Relaxed structures: C20Cl14N4

In C20Cl14N4 at 3 GPa, every Cl atom was replaced by F or Br. Each began in the structure of C20Cl14N4, and the atoms and the lattice relaxed at 3 GPa within its symmetry.

C20F14N4 (P-1), at 3 GPa, relaxed in HSE06+D3 (VASP):
{"group": "P-1", "cell": {"a": 6.436, "b": 7.628, "c": 8.644, "alpha": 100.13, "beta": 97.48, "gamma": 96.45}, "sites": [["C", "2i", 0.037, 0.2614, 0.0948], ["C", "2i", 0.0605, 0.3784, 0.3761], ["C", "2i", 0.0926, 0.5059, 0.6588], ["C", "2i", 0.1284, 0.2707, 0.2467], ["C", "2i", 0.1319, 0.6426, 0.9378], ["C", "2i", 0.1414, 0.3815, 0.5344], ["C", "2i", 0.179, 0.1169, 0.6558], ["C", "2i", 0.1933, 0.529, 0.8185], ["C", "2i", 0.3452, 0.0401, 0.7096], ["C", "2i", 0.4673, 0.2317, 0.588], ["F", "2i", 0.0245, 0.9055, 0.3339], ["F", "2i", 0.1067, 0.1618, 0.976], ["F", "2i", 0.2301, 0.6654, 0.0857], ["F", "2i", 0.2913, 0.1814, 0.2692], ["F", "2i", 0.3475, 0.9129, 0.7962], ["F", "2i", 0.3605, 0.4475, 0.8565], ["F", "2i", 0.4068, 0.6638, 0.4764], ["N", "2i", 0.2582, 0.2453, 0.5749], ["N", "2i", 0.4747, 0.8882, 0.3353]]}

C20F14N4 (P-1), at 3 GPa, relaxed in rVV10 (our DFT code):
{"group": "P-1", "cell": {"a": 6.414, "b": 7.471, "c": 8.8, "alpha": 101.51, "beta": 97.36, "gamma": 98.05}, "sites": [["C", "2i", 0.0398, 0.2612, 0.092], ["C", "2i", 0.0613, 0.3764, 0.374], ["C", "2i", 0.0924, 0.5058, 0.6576], ["C", "2i", 0.1306, 0.2696, 0.2432], ["C", "2i", 0.1317, 0.6447, 0.9379], ["C", "2i", 0.1405, 0.3787, 0.5311], ["C", "2i", 0.1772, 0.1136, 0.6556], ["C", "2i", 0.1949, 0.5314, 0.8161], ["C", "2i", 0.3465, 0.0413, 0.7114], ["C", "2i", 0.4682, 0.2277, 0.5813], ["F", "2i", 0.0287, 0.9073, 0.329], ["F", "2i", 0.1134, 0.1621, 0.9718], ["F", "2i", 0.234, 0.6709, 0.0855], ["F", "2i", 0.2961, 0.18, 0.2626], ["F", "2i", 0.3503, 0.9192, 0.8046], ["F", "2i", 0.3696, 0.455, 0.8517], ["F", "2i", 0.4046, 0.6713, 0.49], ["N", "2i", 0.2559, 0.2389, 0.5686], ["N", "2i", 0.4719, 0.8888, 0.3383]]}

C20F14N4 (P-1), at 3 GPa, relaxed in r2SCAN+D3(BJ) (our DFT code):
{"group": "P-1", "cell": {"a": 6.424, "b": 7.473, "c": 8.666, "alpha": 100.86, "beta": 97.05, "gamma": 97.18}, "sites": [["C", "2i", 0.0359, 0.2606, 0.0904], ["C", "2i", 0.0604, 0.377, 0.3733], ["C", "2i", 0.0919, 0.5038, 0.6583], ["C", "2i", 0.1275, 0.2685, 0.242], ["C", "2i", 0.1327, 0.642, 0.9393], ["C", "2i", 0.1403, 0.3783, 0.531], ["C", "2i", 0.1788, 0.1121, 0.6542], ["C", "2i", 0.1932, 0.5266, 0.8173], ["C", "2i", 0.3472, 0.0387, 0.7098], ["C", "2i", 0.4672, 0.2283, 0.5813], ["F", "2i", 0.0241, 0.9099, 0.3326], ["F", "2i", 0.1049, 0.1599, 0.9701], ["F", "2i", 0.2335, 0.6663, 0.0857], ["F", "2i", 0.2889, 0.1769, 0.2612], ["F", "2i", 0.3511, 0.9145, 0.8001], ["F", "2i", 0.362, 0.4462, 0.8527], ["F", "2i", 0.409, 0.6697, 0.4886], ["N", "2i", 0.2567, 0.2391, 0.5684], ["N", "2i", 0.4727, 0.8891, 0.3385]]}
